Relaxed structures: YRu3Ni2

Superlattices of YRu3Ni2 and YCo3Ni2 were built with (0001) interfaces. Each has n planes of Ru and then n of Co, and n was varied. Indices refer to the conventional cell of the ordered crystal (P6/mmm). Each stands free: its atoms and lattice relaxed, so the two kinds of layer share one in-plane lattice. The two pure crystals are given unstrained, in the same structure.

Y2Co3Ru3Ni4 (P6/mmm), 2 + 2 superlattice, spin-polarized, relaxed in PBEsol (VASP):
{"group": "P6/mmm", "cell": {"a": 4.937, "c": 16.064}, "sites": [["Co", "6i", 0, 0.5, 0.1202], ["Ni", "2c", "1/3", "2/3", 0], ["Ni", "2d", "1/3", "2/3", 0.5], ["Ni", "4h", "1/3", "2/3", 0.2401], ["Ru", "6i", 0, 0.5, 0.3701], ["Y", "1a", 0, 0, 0], ["Y", "1b", 0, 0, 0.5], ["Y", "2e", 0, 0, 0.2455]]}

YCo3Ni2 (P6/mmm), spin-polarized, relaxed in PBEsol (VASP):
{"group": "P6/mmm", "cell": {"a": 4.781, "c": 3.957}, "sites": [["Co", "3g", 0, 0.5, 0.5], ["Ni", "2c", "1/3", "2/3", 0], ["Y", "1a", 0, 0, 0]]}
